Relaxed structures: LaSb2O4I

In LaSb2O4I, every Sb atom was replaced by P, Y or In. Each began in the structure of LaSb2O4I, and the atoms and the lattice relaxed within its symmetry.

LaSb2O4I (P4/mmm), relaxed in r2SCAN+D3(BJ)-ATM (our DFT code):
{"group": "P4/mmm", "cell": {"a": 3.9, "c": 9.587}, "sites": [["I", "1b", 0, 0, 0.5], ["La", "1a", 0, 0, 0], ["O", "4i", 0, 0.5, 0.1604], ["Sb", "2h", 0.5, 0.5, 0.2634]]}

LaSb2O4I (P4/mmm), relaxed in mBEEF (VASP):
{"group": "P4/mmm", "cell": {"a": 3.907, "c": 9.714}, "sites": [["I", "1b", 0, 0, 0.5], ["La", "1a", 0, 0, 0], ["O", "4i", 0, 0.5, 0.1578], ["Sb", "2h", 0.5, 0.5, 0.2596]]}

LaSb2O4I (P4/mmm), relaxed in B3LYP+SOC (our DFT code):
{"group": "P4/mmm", "cell": {"a": 3.95, "c": 9.953}, "sites": [["I", "1b", 0, 0, 0.5], ["La", "1a", 0, 0, 0], ["O", "4i", 0, 0.5, 0.1553], ["Sb", "2h", 0.5, 0.5, 0.255]]}

LaSb2O4I (P4/mmm), relaxed in AM05 (SIESTA):
{"group": "P4/mmm", "cell": {"a": 3.939, "c": 9.495}, "sites": [["I", "1b", 0, 0, 0.5], ["La", "1a", 0, 0, 0], ["O", "4i", 0, 0.5, 0.1593], ["Sb", "2h", 0.5, 0.5, 0.2674]]}

LaP2O4I (P4/mmm), unstable to distortion according to a learned potential, relaxed in LDA (VASP):
{"group": "P4/mmm", "cell": {"a": 3.579, "c": 9.145}, "sites": [["I", "1b", 0, 0, 0.5], ["La", "1a", 0, 0, 0], ["O", "4i", 0, 0.5, 0.1776], ["P", "2h", 0.5, 0.5, 0.2581]]}

LaP2O4I (P4/mmm), unstable to distortion according to a learned potential, relaxed in r2SCAN+D3(BJ)-ATM (our DFT code):
{"group": "P4/mmm", "cell": {"a": 3.628, "c": 9.449}, "sites": [["I", "1b", 0, 0, 0.5], ["La", "1a", 0, 0, 0], ["O", "4i", 0, 0.5, 0.1732], ["P", "2h", 0.5, 0.5, 0.2504]]}

LaP2O4I (P4/mmm), unstable to distortion according to a learned potential, relaxed in mBEEF (VASP) (doubtful: it relaxed to a cell whose proportions differ from the given one's by over 8%):
{"group": "P4/mmm", "cell": {"a": 3.614, "c": 10.776}, "sites": [["I", "1b", 0, 0, 0.5], ["La", "1a", 0, 0, 0], ["O", "4i", 0, 0.5, 0.1517], ["P", "2h", 0.5, 0.5, 0.2161]]}

LaP2O4I (P4/mmm), unstable to distortion according to a learned potential, relaxed in HSE06 (our DFT code):
{"group": "P4/mmm", "cell": {"a": 3.609, "c": 9.441}, "sites": [["I", "1b", 0, 0, 0.5], ["La", "1a", 0, 0, 0], ["O", "4i", 0, 0.5, 0.173], ["P", "2h", 0.5, 0.5, 0.2514]]}

LaY2O4I (P4/mmm), unstable to distortion according to a learned potential, relaxed in LDA (VASP):
{"group": "P4/mmm", "cell": {"a": 3.951, "c": 9.169}, "sites": [["I", "1b", 0, 0, 0.5], ["La", "1a", 0, 0, 0], ["O", "4i", 0, 0.5, 0.1611], ["Y", "2h", 0.5, 0.5, 0.2556]]}

LaY2O4I (P4/mmm), unstable to distortion according to a learned potential, relaxed in r2SCAN+D3(BJ)-ATM (our DFT code):
{"group": "P4/mmm", "cell": {"a": 4.013, "c": 9.405}, "sites": [["I", "1b", 0, 0, 0.5], ["La", "1a", 0, 0, 0], ["O", "4i", 0, 0.5, 0.1597], ["Y", "2h", 0.5, 0.5, 0.2511]]}

LaY2O4I (P4/mmm), unstable to distortion according to a learned potential, relaxed in mBEEF (VASP):
{"group": "P4/mmm", "cell": {"a": 4.024, "c": 9.597}, "sites": [["I", "1b", 0, 0, 0.5], ["La", "1a", 0, 0, 0], ["O", "4i", 0, 0.5, 0.1564], ["Y", "2h", 0.5, 0.5, 0.245]]}

LaIn2O4I (P4/mmm), unstable to distortion according to a learned potential, relaxed in PBEsol (our DFT code):
{"group": "P4/mmm", "cell": {"a": 3.974, "c": 9.136}, "sites": [["I", "1b", 0, 0, 0.5], ["In", "2h", 0.5, 0.5, 0.2479], ["La", "1a", 0, 0, 0], ["O", "4i", 0, 0.5, 0.1642]]}

LaIn2O4I (P4/mmm), unstable to distortion according to a learned potential, relaxed in LDA (VASP):
{"group": "P4/mmm", "cell": {"a": 3.944, "c": 8.982}, "sites": [["I", "1b", 0, 0, 0.5], ["In", "2h", 0.5, 0.5, 0.2503], ["La", "1a", 0, 0, 0], ["O", "4i", 0, 0.5, 0.1658]]}

LaIn2O4I (P4/mmm), unstable to distortion according to a learned potential, relaxed in r2SCAN+D3(BJ)-ATM (our DFT code):
{"group": "P4/mmm", "cell": {"a": 3.982, "c": 9.205}, "sites": [["I", "1b", 0, 0, 0.5], ["In", "2h", 0.5, 0.5, 0.2461], ["La", "1a", 0, 0, 0], ["O", "4i", 0, 0.5, 0.1647]]}

LaIn2O4I (P4/mmm), unstable to distortion according to a learned potential, relaxed in mBEEF (VASP):
{"group": "P4/mmm", "cell": {"a": 4.006, "c": 9.428}, "sites": [["I", "1b", 0, 0, 0.5], ["In", "2h", 0.5, 0.5, 0.2385], ["La", "1a", 0, 0, 0], ["O", "4i", 0, 0.5, 0.1597]]}

LaIn2O4I (P4/mmm), unstable to distortion according to a learned potential, relaxed in HSE06 (our DFT code):
{"group": "P4/mmm", "cell": {"a": 3.981, "c": 9.297}, "sites": [["I", "1b", 0, 0, 0.5], ["In", "2h", 0.5, 0.5, 0.2425], ["La", "1a", 0, 0, 0], ["O", "4i", 0, 0.5, 0.1628]]}

LaIn2O4I (P4/mmm), unstable to distortion according to a learned potential, relaxed in B3LYP+SOC (our DFT code):
{"group": "P4/mmm", "cell": {"a": 4.025, "c": 9.541}, "sites": [["I", "1b", 0, 0, 0.5], ["In", "2h", 0.5, 0.5, 0.2391], ["La", "1a", 0, 0, 0], ["O", "4i", 0, 0.5, 0.1601]]}

LaIn2O4I (P4/mmm), unstable to distortion according to a learned potential, relaxed in AM05 (SIESTA):
{"group": "P4/mmm", "cell": {"a": 4.009, "c": 9.259}, "sites": [["I", "1b", 0, 0, 0.5], ["In", "2h", 0.5, 0.5, 0.2469], ["La", "1a", 0, 0, 0], ["O", "4i", 0, 0.5, 0.1618]]}

LaY2O4I (P4/mmm), held on the lattice of LaSb2O4I, relaxed in r2SCAN (our DFT code):
{"group": "P4/mmm", "cell": {"a": 3.91, "c": 9.667}, "sites": [["I", "1b", 0, 0, 0.5], ["La", "1a", 0, 0, 0], ["O", "4i", 0, 0.5, 0.1586], ["Y", "2h", 0.5, 0.5, 0.253]]}

LaY2O4I (P4/mmm), held on the lattice of LaSb2O4I, relaxed in PBEsol (our DFT code):
{"group": "P4/mmm", "cell": {"a": 3.893, "c": 9.44}, "sites": [["I", "1b", 0, 0, 0.5], ["La", "1a", 0, 0, 0], ["O", "4i", 0, 0.5, 0.16], ["Y", "2h", 0.5, 0.5, 0.2561]]}

LaY2O4I (P4/mmm), held on the lattice of LaSb2O4I, relaxed in LDA (VASP):
{"group": "P4/mmm", "cell": {"a": 3.862, "c": 9.335}, "sites": [["I", "1b", 0, 0, 0.5], ["La", "1a", 0, 0, 0], ["O", "4i", 0, 0.5, 0.1609], ["Y", "2h", 0.5, 0.5, 0.2585]]}

LaY2O4I (P4/mmm), held on the lattice of LaSb2O4I, relaxed in r2SCAN+D3(BJ)-ATM (our DFT code):
{"group": "P4/mmm", "cell": {"a": 3.9, "c": 9.585}, "sites": [["I", "1b", 0, 0, 0.5], ["La", "1a", 0, 0, 0], ["O", "4i", 0, 0.5, 0.1597], ["Y", "2h", 0.5, 0.5, 0.2551]]}

LaY2O4I (P4/mmm), held on the lattice of LaSb2O4I, relaxed in mBEEF (VASP):
{"group": "P4/mmm", "cell": {"a": 3.907, "c": 9.712}, "sites": [["I", "1b", 0, 0, 0.5], ["La", "1a", 0, 0, 0], ["O", "4i", 0, 0.5, 0.1571], ["Y", "2h", 0.5, 0.5, 0.25]]}

LaY2O4I (P4/mmm), held on the lattice of LaSb2O4I, relaxed in HSE06 (our DFT code):
{"group": "P4/mmm", "cell": {"a": 3.894, "c": 9.638}, "sites": [["I", "1b", 0, 0, 0.5], ["La", "1a", 0, 0, 0], ["O", "4i", 0, 0.5, 0.1583], ["Y", "2h", 0.5, 0.5, 0.2522]]}
